Relaxed structures: HoCoCd2Ga3

Biaxial strain was applied to HoCoCd2Ga3 in the (001) plane. Positive strain is tensile. The atoms and the rest of the lattice relaxed, so that the only stress is the imposed one.

HoCoCd2Ga3 (P-4m2), -3% biaxial strain in the (001) plane, spin-polarized, relaxed in PBE (VASP):
{"group": "P-4m2", "cell": {"a": 4.233, "c": 7.404}, "sites": [["Cd", "2g", 0, 0.5, 0.7026], ["Co", "1d", 0, 0, 0.5], ["Ga", "1b", 0.5, 0.5, 0], ["Ga", "2g", 0, 0.5, 0.32], ["Ho", "1a", 0, 0, 0]]}

HoCoCd2Ga3 (P-4m2), -1.5% biaxial strain in the (001) plane, spin-polarized, relaxed in PBE (VASP):
{"group": "P-4m2", "cell": {"a": 4.298, "c": 7.289}, "sites": [["Cd", "2g", 0, 0.5, 0.7016], ["Co", "1d", 0, 0, 0.5], ["Ga", "1b", 0.5, 0.5, 0], ["Ga", "2g", 0, 0.5, 0.3178], ["Ho", "1a", 0, 0, 0]]}

HoCoCd2Ga3 (P-4m2), +1.5% biaxial strain in the (001) plane, spin-polarized, relaxed in PBE (VASP):
{"group": "P-4m2", "cell": {"a": 4.429, "c": 7.075}, "sites": [["Cd", "2g", 0, 0.5, 0.7002], ["Co", "1d", 0, 0, 0.5], ["Ga", "1b", 0.5, 0.5, 0], ["Ga", "2g", 0, 0.5, 0.3129], ["Ho", "1a", 0, 0, 0]]}

HoCoCd2Ga3 (P-4m2), +3% biaxial strain in the (001) plane, spin-polarized, relaxed in PBE (VASP):
{"group": "P-4m2", "cell": {"a": 4.494, "c": 6.968}, "sites": [["Cd", "2g", 0, 0.5, 0.6996], ["Co", "1d", 0, 0, 0.5], ["Ga", "1b", 0.5, 0.5, 0], ["Ga", "2g", 0, 0.5, 0.3097], ["Ho", "1a", 0, 0, 0]]}

HoCoCd2Ga3 (P-4m2), +3% biaxial strain in the (001) plane, other dimensions held, spin-polarized, relaxed in PBE (VASP):
{"group": "P-4m2", "cell": {"a": 4.494, "c": 7.177}, "sites": [["Cd", "2g", 0, 0.5, 0.6996], ["Co", "1d", 0, 0, 0.5], ["Ga", "1b", 0.5, 0.5, 0], ["Ga", "2g", 0, 0.5, 0.3156], ["Ho", "1a", 0, 0, 0]]}
